Relaxed structures: Ga4AlP5

One point defect at a time was put into Ga4AlP5: P vacancy (next to 2 Al and 2 Ga); Ga vacancy (site 2 of 2). The perfect cell has 30 atoms. Its lattice was held, and the atoms relaxed.

A neutral P vacancy (next to 2 Al and 2 Ga) in Ga4AlP5 (Imm2), 30-atom cell, relaxed in PBE:
29
Lattice="-3.8954 0 -5.5048 -7.7909 0 5.5048 -1.9477 9.7352 -2.7524" pbc="T T T"
Ga -3.911 3.892 -5.512
Ga -7.8 7.815 -5.469
P -5.802 7.823 -4.175
P -5.814 0 -4.132
P -5.854 3.879 -4.115
P -9.775 7.818 -4.074
Ga -9.746 5.825 -2.756
Ga -1.963 5.843 -2.76
Ga -5.828 5.858 -2.777
Ga -5.852 1.92 -2.717
P -3.854 1.912 -1.423
P -11.695 5.857 -1.386
P -7.785 5.858 -1.388
P -3.906 5.856 -1.363
P -7.827 1.917 -1.321
Ga -11.647 7.96 -0.144
Al -3.898 0 -0.013
Ga -7.798 3.91 -0.003
Ga -3.88 3.877 -0.024
Ga -7.801 7.793 0.019
Al -11.547 0 0.103
Al -7.929 0 0.119
P -5.884 0 1.376
P -9.747 3.878 1.366
P -5.838 3.877 1.365
P -9.736 7.852 1.401
Ga -9.7 1.775 2.608
Ga -5.853 1.942 2.771
P -7.788 1.883 4.153

A neutral Ga vacancy (site 2 of 2) in Ga4AlP5 (Imm2), 30-atom cell, spin-polarized, relaxed in PBE:
29
Lattice="-3.8954 0 -5.5048 -7.7909 0 5.5048 -1.9477 9.7352 -2.7524" pbc="T T T"
Ga -7.791 7.79 -5.503
P -5.846 3.89 -4.141
P -9.736 7.78 -4.122
P -5.846 7.8 -4.12
Ga -9.735 5.777 -2.772
Ga -5.843 5.842 -2.753
Ga -5.875 1.948 -2.749
P -7.84 1.948 -1.425
P -3.895 1.948 -1.37
P -11.685 5.844 -1.381
P -7.787 5.85 -1.37
P -3.9 5.836 -1.369
Al -7.759 0.035 0.017
Al -3.937 0.016 0.039
Ga -7.757 3.85 0.01
Ga -11.676 3.868 -0.04
Ga -3.941 3.88 0.034
Ga -11.683 7.8 -0.004
Ga -7.789 7.85 -0.016
P -9.738 0.005 1.357
P -1.945 0.006 1.359
P -5.845 0.114 1.442
P -9.738 3.893 1.359
P -9.738 7.79 1.375
P -5.841 3.755 1.46
Ga -9.707 1.951 2.746
Ga -9.735 5.831 2.747
P -7.756 1.949 4.081
Al -7.778 0.025 5.474
